Relaxed structures: CoNiAl2

Biaxial strain was applied to CoNiAl2 in the (110) plane. Positive strain is tensile. Indices refer to the conventional cell of the ordered crystal (P4/mmm). On the cubic axes of the simpler crystal in which Co and Ni aren't told apart, (110) is of the type {100}. The atoms and the rest of the lattice relaxed, so that the only stress is the imposed one.

CoNiAl2 (P4/mmm), -1.2% biaxial strain in the (110) plane, spin-polarized, relaxed in PBE (Quantum ESPRESSO):
{"group": "Cmmm", "cell": {"a": 5.674, "b": 5.846, "c": 2.853}, "sites": [["Al", "4f", 0.25, 0.25, 0.5], ["Co", "2b", 0, 0.5, 0], ["Ni", "2a", 0, 0, 0]]}

CoNiAl2 (P4/mmm), -2.4% biaxial strain in the (110) plane, spin-polarized, relaxed in PBE (Quantum ESPRESSO):
{"group": "Cmmm", "cell": {"a": 5.605, "b": 5.98, "c": 2.818}, "sites": [["Al", "4f", 0.25, 0.25, 0.5], ["Co", "2b", 0, 0.5, 0], ["Ni", "2a", 0, 0, 0]]}

CoNiAl2 (P4/mmm), -3.6% biaxial strain in the (110) plane, spin-polarized, relaxed in PBE (Quantum ESPRESSO):
{"group": "Cmmm", "cell": {"a": 5.537, "b": 6.114, "c": 2.784}, "sites": [["Al", "4f", 0.25, 0.25, 0.5], ["Co", "2b", 0, 0.5, 0], ["Ni", "2a", 0, 0, 0]]}

CoNiAl2 (P4/mmm), -3.6% biaxial strain in the (110) plane, other dimensions held, spin-polarized, relaxed in PBE (Quantum ESPRESSO):
{"group": "Cmmm", "cell": {"a": 5.537, "b": 5.743, "c": 2.784}, "sites": [["Al", "4f", 0.25, 0.25, 0.5], ["Co", "2b", 0, 0.5, 0], ["Ni", "2a", 0, 0, 0]]}
